Relaxed structures: BSe

In a sheet of BSe, one B atom in 32 was replaced by C, Al or Si. All runs used one cell of 64 atoms, in which the atoms and the in-plane lattice relaxed.

Al substituting for B in a sheet of BSe, 1 in 32, relaxed in HSE03:
64
Lattice="12.9934 0 0 -6.4967 11.2526 0 0 0 16.6159" pbc="T T F"
Se -0.209 1.755 6.343
Se 3.436 1.755 6.343
Se 1.614 4.912 6.343
Se 6.523 1.876 6.544
Se 9.697 1.876 6.544
Se -1.635 4.683 6.522
Se 4.863 4.683 6.522
Se 8.11 4.679 6.532
Se -3.256 7.497 6.532
Se -0.035 7.525 6.544
Se 3.262 7.525 6.544
Se 6.484 7.497 6.532
Se -4.883 10.308 6.522
Se -1.622 10.273 6.544
Se 1.614 10.309 6.538
Se 4.849 10.273 6.544
Al 1.614 2.807 7.397
B 4.888 2.79 7.43
B 11.333 2.79 7.43
B 6.488 5.621 7.45
B 9.733 5.621 7.45
B -0.008 5.651 7.43
B 3.236 5.651 7.43
B 8.11 8.432 7.45
B -3.231 11.233 7.43
B 6.458 11.233 7.43
B 8.11 2.807 7.473
B -1.634 8.434 7.473
B 1.614 8.438 7.463
B 4.862 8.434 7.473
B -0.006 11.244 7.463
B 3.234 11.244 7.463
B 3.243 0.004 9.153
B 12.978 0.004 9.153
B 4.856 2.797 9.153
B 8.11 2.811 9.18
B 11.365 2.797 9.153
B 0.001 5.62 9.153
B 3.226 5.62 9.153
B 6.487 5.621 9.163
B 9.734 5.621 9.163
B -1.638 8.431 9.18
B 1.614 8.435 9.176
B 4.865 8.431 9.18
B 8.11 8.433 9.163
B -0.009 11.246 9.176
B 3.236 11.246 9.176
B 1.614 2.807 9.436
Se 6.485 1.872 10.094
Se 9.736 1.872 10.094
Se -1.629 4.679 10.069
Se 4.856 4.679 10.069
Se 8.11 4.686 10.096
Se -3.262 7.494 10.096
Se -0.012 7.493 10.094
Se 3.239 7.493 10.094
Se 6.489 7.494 10.096
Se -4.883 10.316 10.069
Se -1.638 10.309 10.094
Se 1.614 10.309 10.103
Se 4.865 10.309 10.094
Se -0.056 1.843 10.168
Se 3.284 1.843 10.168
Se 1.614 4.736 10.168

Si substituting for B in a sheet of BSe, 1 in 32, spin-polarized, relaxed in r2SCAN:
64
Lattice="13.0413 0 0 -6.5206 11.2941 0 0 0 16.6159" pbc="T T F"
Se -0.156 1.792 6.406
Se 3.396 1.792 6.406
Se 1.62 4.868 6.406
Se 6.538 1.874 6.528
Se 9.743 1.874 6.528
Se -1.64 4.7 6.512
Se 4.88 4.7 6.512
Se 8.14 4.696 6.518
Se -3.268 7.525 6.518
Se -0.023 7.548 6.528
Se 3.262 7.548 6.528
Se 6.507 7.525 6.518
Se -4.901 10.347 6.512
Se -1.625 10.324 6.528
Se 1.62 10.347 6.524
Se 4.864 10.324 6.528
Si 1.62 2.817 7.439
B 4.908 2.819 7.444
B 11.373 2.819 7.444
B 6.513 5.643 7.448
B 9.768 5.643 7.448
B -0.025 5.664 7.444
B 3.265 5.664 7.444
B 8.14 8.461 7.448
B -3.258 11.263 7.444
B 6.497 11.263 7.444
B 8.14 2.814 7.463
B -1.637 8.466 7.463
B 1.62 8.473 7.46
B 4.877 8.466 7.463
B -0.003 11.284 7.46
B 3.243 11.284 7.46
B 4.876 2.817 9.157
B 8.14 2.815 9.169
B 11.404 2.817 9.157
B -0.009 5.638 9.157
B 3.248 5.638 9.157
B 6.51 5.641 9.16
B 9.77 5.641 9.16
B -1.639 8.466 9.169
B 1.62 8.468 9.17
B 4.878 8.466 9.169
B 8.14 8.464 9.16
B -3.273 11.291 9.157
B -0.007 11.286 9.17
B 3.247 11.286 9.17
B 6.512 11.291 9.157
B 1.62 2.817 9.381
Se -0.051 1.853 10.144
Se 3.291 1.853 10.144
Se 6.512 1.876 10.096
Se 9.768 1.876 10.096
Se -1.637 4.698 10.085
Se 1.62 4.747 10.144
Se 4.876 4.698 10.085
Se 8.14 4.7 10.096
Se -3.271 7.523 10.096
Se -0.011 7.525 10.096
Se 3.251 7.525 10.096
Se 6.511 7.523 10.096
Se -1.639 10.345 10.096
Se 1.62 10.347 10.107
Se 4.879 10.345 10.096
Se -4.901 10.351 10.085

Si substituting for B in a sheet of BSe, 1 in 32, spin-polarized, relaxed in PBEsol:
64
Lattice="12.9463 0 0 -6.4732 11.2118 0 0 0 16.6159" pbc="T T F"
Se -0.162 1.775 6.4
Se 3.378 1.775 6.4
Se 1.608 4.841 6.4
Se 6.491 1.86 6.527
Se 9.671 1.86 6.527
Se -1.628 4.665 6.511
Se 4.843 4.665 6.511
Se 8.081 4.661 6.517
Se -3.243 7.471 6.517
Se -0.022 7.494 6.527
Se 3.238 7.494 6.527
Se 6.459 7.471 6.517
Se -1.612 10.248 6.527
Se 4.828 10.248 6.527
Se -4.865 10.273 6.511
Se 1.608 10.271 6.522
B 4.868 2.798 7.446
B 11.294 2.798 7.446
B -0.024 5.62 7.446
B 3.239 5.62 7.446
B 6.465 5.601 7.449
B 9.697 5.601 7.449
B 8.081 8.401 7.449
B -3.236 11.184 7.446
B 6.452 11.184 7.446
Si 1.608 2.797 7.458
B 8.081 2.795 7.465
B -1.627 8.404 7.465
B 1.608 8.41 7.461
B 4.843 8.404 7.465
B -0.004 11.202 7.461
B 3.22 11.202 7.461
B 4.839 2.797 9.155
B 8.081 2.796 9.167
B 11.323 2.797 9.155
B -0.008 5.595 9.155
B 3.224 5.595 9.155
B 6.463 5.6 9.157
B 9.699 5.6 9.157
B -1.628 8.403 9.167
B 1.608 8.406 9.167
B 4.844 8.403 9.167
B 8.081 8.403 9.157
B -3.25 11.21 9.155
B -0.008 11.204 9.167
B 3.223 11.204 9.167
B 6.466 11.21 9.155
B 1.608 2.797 9.403
Se 6.465 1.862 10.096
Se 9.697 1.862 10.096
Se -1.626 4.664 10.084
Se 4.841 4.664 10.084
Se 8.081 4.666 10.096
Se -3.248 7.468 10.096
Se -0.011 7.471 10.096
Se 3.227 7.471 10.096
Se 6.463 7.468 10.096
Se -4.865 10.275 10.084
Se -1.627 10.27 10.096
Se 1.608 10.271 10.106
Se 4.842 10.27 10.096
Se -0.058 1.835 10.151
Se 3.274 1.835 10.151
Se 1.608 4.72 10.151

Si substituting for B in a sheet of BSe, 1 in 32, spin-polarized, relaxed in r2SCAN+D3(BJ)-ATM:
64
Lattice="13.0075 0 0 -6.5038 11.2649 0 0 0 16.6159" pbc="T T F"
Se -0.156 1.787 6.407
Se 3.387 1.787 6.407
Se 1.615 4.856 6.407
Se 6.521 1.869 6.53
Se 9.717 1.869 6.53
Se -1.636 4.687 6.514
Se 4.867 4.687 6.514
Se 8.119 4.684 6.519
Se -3.259 7.506 6.519
Se -0.023 7.529 6.53
Se 3.254 7.529 6.53
Se 6.49 7.506 6.519
Se -4.888 10.321 6.514
Se -1.621 10.297 6.53
Se 1.615 10.32 6.526
Se 4.852 10.297 6.53
Si 1.615 2.81 7.442
B 4.894 2.811 7.445
B 11.344 2.811 7.445
B -0.025 5.649 7.445
B 3.256 5.649 7.445
B 6.496 5.628 7.449
B 9.743 5.628 7.449
B 8.119 8.44 7.449
B -3.25 11.235 7.445
B 6.481 11.235 7.445
B 8.119 2.807 7.464
B -1.633 8.444 7.464
B 4.864 8.444 7.464
B 1.615 8.45 7.461
B -0.004 11.255 7.461
B 3.235 11.255 7.461
B 4.863 2.81 9.157
B 8.119 2.808 9.169
B 11.375 2.81 9.157
B -0.008 5.623 9.157
B 3.239 5.623 9.157
B 6.493 5.626 9.159
B 9.745 5.626 9.159
B -1.635 8.444 9.169
B 1.615 8.446 9.169
B 4.866 8.444 9.169
B 8.119 8.442 9.159
B -3.264 11.262 9.157
B -0.008 11.257 9.169
B 3.238 11.257 9.169
B 6.495 11.262 9.157
B 1.615 2.81 9.382
Se -0.052 1.847 10.144
Se 3.283 1.847 10.144
Se 6.496 1.871 10.095
Se 9.743 1.871 10.095
Se -1.633 4.686 10.083
Se 1.615 4.736 10.144
Se 4.864 4.686 10.083
Se 8.119 4.688 10.095
Se -3.263 7.504 10.095
Se -0.011 7.506 10.095
Se 3.242 7.506 10.095
Se 6.494 7.504 10.095
Se -4.888 10.324 10.083
Se -1.635 10.318 10.095
Se 1.615 10.32 10.104
Se 4.866 10.318 10.095
